Hexagonal Zn2AsI from first principles

The starting structure is that of MnTe (P6_3/mmc), with Mn replaced by Zn and Te replaced by equal parts of As and I in one ordered arrangement.

Method
PBEsol: plane-wave DFT (our DFT code), gave the structure
PET-OMAD-S: machine-learned potential, relaxed for itself

Computing times, on virtual CPUs of a shared Intel Xeon (Granite Rapids) server
Method | k-points | One run
PBEsol (our DFT code) | 12×12×6 | 48 s on 1 CPU
r2SCAN+SOC (our DFT code) | 12×12×6 | 8.7 min on 1 CPU
PET-OMAD-S | n/a | under 1 s on 1 CPU
One run is the wall time to compute the 4-atom cell from scratch, at fixed geometry with those k-points, plus any analysis of its bands, orbitals and charges, which differs between methods.

A machine-learned potential finds that this structure, once disturbed, distorts and gains at least 198 meV per atom. The density of states is a broadened average over interpolated bands, and can be 20% or more from the value at the Fermi level itself. PBEsol: This metal's phonons change too much with the k-mesh or smearing to give. The formation energy's elemental references include the I2 molecule. The Fermi velocity is from interpolated bands, which at times puts it 10 to 20% too low.

Structure
The crystal is hexagonal (P-6m2). Its primitive cell in POSCAR format:
Zn2AsI
1.0
3.8798 0 0
-1.9399 3.36 0
0 0 6.6562
Zn As I
2 1 1
Direct
0.6667 0.3333 0.6928
0.6667 0.3333 0.3072
0.3333 0.6667 0.5
0 0 0

Properties
Property | Method and value
Formation energy (eV/atom) | PBEsol gives −0.134, PET-OMAD-S gives −0.137
Volume per atom (Å³) | PBEsol gives 21.69, PET-OMAD-S gives 21.77
Density of states at E_F (states/eV per atom) | PBEsol gives 0.20
Mean Fermi velocity (10⁵ m/s) | PBEsol gives 5.9

It has no band gap in PBEsol, and the states at the Fermi level are mainly As p and Zn s. Local-orbital revPBE in the program SIESTA disagrees on the volume per atom, giving 24.23 Å³.

Stability
At 0 K, PET-OMAD-S finds a vibration that is very soft or unstable.